Relaxed structures: SrZnRuO4

In SrZnRuO4, every Ru atom was replaced by Ta or Os. Each began in the structure of SrZnRuO4, and the atoms and the lattice relaxed within its symmetry.

SrZnTaO4 (I4mm), held on the lattice of SrZnRuO4, relaxed in PBEsol:
{"group": "I4mm", "cell": {"a": 3.767, "c": 12.272}, "sites": [["O", "2a", 0, 0, 0.1688], ["O", "2a", 0, 0, 0.8371], ["O", "4b", 0, 0.5, 0.0168], ["Sr", "2a", 0, 0, 0.6511], ["Ta", "2a", 0, 0, 0.9877], ["Zn", "2a", 0, 0, 0.3216]]}
